Relaxed structures: Sb2Se3

In Sb2Se3, every Se atom was replaced by S or Te. Each began in the structure of Sb2Se3, and the atoms and the lattice relaxed within its symmetry.

Sb2Se3 (R-3c), unstable to distortion according to a learned potential, relaxed in r2SCAN (VASP):
{"group": "R-3c", "cell": {"a": 7.477, "c": 19.132}, "sites": [["Sb", "12c", 0, 0, 0.1589], ["Se", "18e", 0, 0.2845, 0.75]]}

Sb2Se3 (R-3c), unstable to distortion according to a learned potential, relaxed in PBEsol (VASP):
{"group": "R-3c", "cell": {"a": 7.167, "c": 19.467}, "sites": [["Sb", "12c", 0, 0, 0.1565], ["Se", "18e", 0, 0.2998, 0.75]]}

Sb2S3 (R-3c), held on the lattice of Sb2Se3, relaxed in r2SCAN (VASP):
{"group": "R-3c", "cell": {"a": 7.475, "c": 19.158}, "sites": [["S", "18e", 0, 0.2653, 0.25], ["Sb", "12c", 0, 0, 0.1665]]}

Sb2S3 (R-3c), held on the lattice of Sb2Se3, relaxed in PBEsol (VASP):
{"group": "R-3c", "cell": {"a": 7.167, "c": 19.467}, "sites": [["S", "18e", 0, 0.2791, 0.75], ["Sb", "12c", 0, 0, 0.1654]]}
